Relaxed structures: LuO2

In LuO2, every Lu atom was replaced by Sc, Y or La. Each began in the structure of LuO2, and the atoms and the lattice relaxed within its symmetry.

LuO2 (C2/m), relaxed in r2SCAN:
{"group": "C2/m", "cell": {"a": 6.762, "b": 3.577, "c": 6.035, "beta": 95.77}, "sites": [["Lu", "4i", 0.1796, 0, 0.2278], ["O", "4i", 0.0958, 0.5, 0.4522], ["O", "4i", 0.1453, 0, 0.8535]]}

YO2 (C2/m), held on the lattice of LuO2, relaxed in r2SCAN:
{"group": "C2/m", "cell": {"a": 6.762, "b": 3.577, "c": 6.035, "beta": 95.77}, "sites": [["O", "4i", 0.0923, 0.5, 0.4482], ["O", "4i", 0.1447, 0, 0.8529], ["Y", "4i", 0.1813, 0, 0.2294]]}

YO2 (C2/m), held on the lattice of LuO2, relaxed in PBEsol:
{"group": "C2/m", "cell": {"a": 6.749, "b": 3.563, "c": 5.993, "beta": 95.67}, "sites": [["O", "4i", 0.0926, 0.5, 0.4486], ["O", "4i", 0.1448, 0, 0.8524], ["Y", "4i", 0.1805, 0, 0.2291]]}
